Relaxed structures: Ir2Si

In Ir2Si, one Si atom in 8 was replaced by As or Pb. All runs used one cell of 24 atoms, in which the atoms and the lattice relaxed.

Ir2Si (Fm-3m), relaxed in SG4 (VASP):
{"group": "Fm-3m", "cell": {"a": 5.595}, "sites": [["Ir", "8c", 0.25, 0.25, 0.25], ["Si", "4a", 0, 0, 0]]}

Ir2Si (Fm-3m), relaxed in LDA (VASP):
{"group": "Fm-3m", "cell": {"a": 5.584}, "sites": [["Ir", "8c", 0.25, 0.25, 0.25], ["Si", "4a", 0, 0, 0]]}

Ir2Si (Fm-3m), relaxed in r2SCAN+SOC (our DFT code):
{"group": "Fm-3m", "cell": {"a": 5.608}, "sites": [["Ir", "8c", 0.25, 0.25, 0.25], ["Si", "4a", 0, 0, 0]]}

Ir2Si (Fm-3m), relaxed in HSE06 (our DFT code):
{"group": "Fm-3m", "cell": {"a": 5.592}, "sites": [["Ir", "8c", 0.25, 0.25, 0.25], ["Si", "4a", 0, 0, 0]]}

As substituting for Si in Ir2Si (Fm-3m), 1 in 8, relaxed in r2SCAN (our DFT code):
{"group": "Fm-3m", "cell": {"a": 11.249}, "sites": [["As", "4a", 0, 0, 0], ["Ir", "32f", 0.1249, 0.1249, 0.3751], ["Ir", "32f", 0.1263, 0.1263, 0.1263], ["Si", "4b", 0, 0, 0.5], ["Si", "24d", 0, 0.25, 0.25]]}

As substituting for Si in Ir2Si (Fm-3m), 1 in 8, relaxed in PBEsol (our DFT code):
{"group": "Fm-3m", "cell": {"a": 11.218}, "sites": [["As", "4a", 0, 0, 0], ["Ir", "32f", 0.1249, 0.1249, 0.3751], ["Ir", "32f", 0.1263, 0.1263, 0.1263], ["Si", "4b", 0, 0, 0.5], ["Si", "24d", 0, 0.25, 0.25]]}

As substituting for Si in Ir2Si (Fm-3m), 1 in 8, relaxed in SG4 (VASP):
{"group": "Fm-3m", "cell": {"a": 11.22}, "sites": [["As", "4a", 0, 0, 0], ["Ir", "32f", 0.1249, 0.1249, 0.3751], ["Ir", "32f", 0.1263, 0.1263, 0.1263], ["Si", "4b", 0, 0, 0.5], ["Si", "24d", 0, 0.25, 0.25]]}

As substituting for Si in Ir2Si (Fm-3m), 1 in 8, relaxed in LDA (VASP):
{"group": "Fm-3m", "cell": {"a": 11.197}, "sites": [["As", "4a", 0, 0, 0], ["Ir", "32f", 0.1249, 0.1249, 0.3751], ["Ir", "32f", 0.1263, 0.1263, 0.1263], ["Si", "4b", 0, 0, 0.5], ["Si", "24d", 0, 0.25, 0.25]]}

As substituting for Si in Ir2Si (Fm-3m), 1 in 8, relaxed in r2SCAN+SOC (our DFT code):
{"group": "Fm-3m", "cell": {"a": 11.248}, "sites": [["As", "4a", 0, 0, 0], ["Ir", "32f", 0.1249, 0.1249, 0.3751], ["Ir", "32f", 0.1264, 0.1264, 0.1264], ["Si", "4b", 0, 0, 0.5], ["Si", "24d", 0, 0.25, 0.25]]}

As substituting for Si in Ir2Si (Fm-3m), 1 in 8, relaxed in HSE06 (our DFT code):
{"group": "Fm-3m", "cell": {"a": 11.21}, "sites": [["As", "4a", 0, 0, 0], ["Ir", "32f", 0.125, 0.125, 0.375], ["Ir", "32f", 0.126, 0.126, 0.126], ["Si", "4b", 0, 0, 0.5], ["Si", "24d", 0, 0.25, 0.25]]}

Pb substituting for Si in Ir2Si (Fm-3m), 1 in 8, relaxed in r2SCAN (our DFT code):
{"group": "Fm-3m", "cell": {"a": 11.377}, "sites": [["Ir", "32f", 0.1235, 0.1235, 0.3765], ["Ir", "32f", 0.1335, 0.1335, 0.1335], ["Pb", "4a", 0, 0, 0], ["Si", "4b", 0, 0, 0.5], ["Si", "24d", 0, 0.25, 0.25]]}

Pb substituting for Si in Ir2Si (Fm-3m), 1 in 8, relaxed in PBEsol (our DFT code):
{"group": "Fm-3m", "cell": {"a": 11.344}, "sites": [["Ir", "32f", 0.1234, 0.1234, 0.3766], ["Ir", "32f", 0.1335, 0.1335, 0.1335], ["Pb", "4a", 0, 0, 0], ["Si", "4b", 0, 0, 0.5], ["Si", "24d", 0, 0.25, 0.25]]}

Pb substituting for Si in Ir2Si (Fm-3m), 1 in 8, relaxed in SG4 (VASP):
{"group": "Fm-3m", "cell": {"a": 11.343}, "sites": [["Ir", "32f", 0.1234, 0.1234, 0.3766], ["Ir", "32f", 0.1334, 0.1334, 0.1334], ["Pb", "4a", 0, 0, 0], ["Si", "4b", 0, 0, 0.5], ["Si", "24d", 0, 0.25, 0.25]]}

Pb substituting for Si in Ir2Si (Fm-3m), 1 in 8, relaxed in LDA (VASP):
{"group": "Fm-3m", "cell": {"a": 11.318}, "sites": [["Ir", "32f", 0.1235, 0.1235, 0.3765], ["Ir", "32f", 0.1333, 0.1333, 0.1333], ["Pb", "4a", 0, 0, 0], ["Si", "4b", 0, 0, 0.5], ["Si", "24d", 0, 0.25, 0.25]]}

Pb substituting for Si in Ir2Si (Fm-3m), 1 in 8, relaxed in r2SCAN+SOC (our DFT code):
{"group": "Fm-3m", "cell": {"a": 11.374}, "sites": [["Ir", "32f", 0.1233, 0.1233, 0.3767], ["Ir", "32f", 0.1335, 0.1335, 0.1335], ["Pb", "4a", 0, 0, 0], ["Si", "4b", 0, 0, 0.5], ["Si", "24d", 0, 0.25, 0.25]]}

Pb substituting for Si in Ir2Si (Fm-3m), 1 in 8, relaxed in HSE06 (our DFT code):
{"group": "Fm-3m", "cell": {"a": 11.338}, "sites": [["Ir", "32f", 0.1235, 0.1235, 0.3765], ["Ir", "32f", 0.1333, 0.1333, 0.1333], ["Pb", "4a", 0, 0, 0], ["Si", "4b", 0, 0, 0.5], ["Si", "24d", 0, 0.25, 0.25]]}
